Hexagonal Hf2OS from first principles

This crystal was derived from Hf2CS (P63/mmc) by replacing C by O.

r2SCAN: meta-GGA DFT (our DFT code), gave the structure
HSE06: hybrid DFT (our DFT code), at the r2SCAN geometry
PBEsol: plane-wave DFT (our DFT code), relaxed for itself
HISS: hybrid DFT (our DFT code), at the r2SCAN geometry

Computing times, on virtual CPUs of a shared AMD EPYC server
Method | k-points | One run
r2SCAN (our DFT code) | 13×13×3 | 42 s on 1 CPU
PBEsol (our DFT code) | 13×13×3 | 23 s on 1 CPU
revTPSS (VASP) | 13×13×3 | not given
HSE06 (our DFT code) | 11×11×3 | 47 s on 8 CPUs
HISS (our DFT code) | 11×11×3 | 42 s on 8 CPUs
One run is the wall time to compute the 8-atom cell from scratch, at fixed geometry with those k-points, plus any analysis of its bands, orbitals and charges, which differs between methods.

The formation energy's elemental references include the S8 molecule. HSE06 tends to make a metal's bands too wide and its moments too large, so a GGA is often nearer to measurement. HISS tends to make a metal's bands too wide and its moments too large, so a GGA is often nearer to measurement. HISS is a doubly range-separated hybrid on PBE, with exact exchange only at middle range. The density of states is a broadened average over interpolated bands, and can be 20% or more from the value at the Fermi level itself.

data_Hf2OS
_symmetry_space_group_name_H-M 'P63/mmc'
_symmetry_Int_Tables_number 194
_cell_length_a 3.158
_cell_length_b 3.158
_cell_length_c 13.152
_cell_angle_alpha 90
_cell_angle_beta 90
_cell_angle_gamma 120
loop_
_atom_site_label
_atom_site_fract_x
_atom_site_fract_y
_atom_site_fract_z
O1 0 0 0
S1 0.3333 0.6667 0.25
Hf1 0.6667 0.3333 0.1124

Formation energy (eV/atom): r2SCAN gives −1.823, PBEsol gives −1.821
Volume per atom (Å³): r2SCAN gives 14.20, PBEsol gives 13.87
Bulk modulus (GPa): PBEsol gives 188
Density of states at E_F (states/eV per atom): r2SCAN gives 0.32, HSE06 gives 0.25, PBEsol gives 0.36, HISS gives 0.25
Shear modulus (GPa): PBEsol gives 93
Debye temperature from elasticity (K): PBEsol gives 382
Highest phonon at Γ (cm⁻¹): PBEsol gives 377

It has no band gap in r2SCAN, and the states at the Fermi level are mainly Hf d. It has none in HSE06 or HISS either. The machine-learned potential SevenNet-0 has no result, as it relaxes the crystal to another structure.

At 0 K, PBEsol in the program Quantum ESPRESSO finds no imaginary vibration at the zone centre.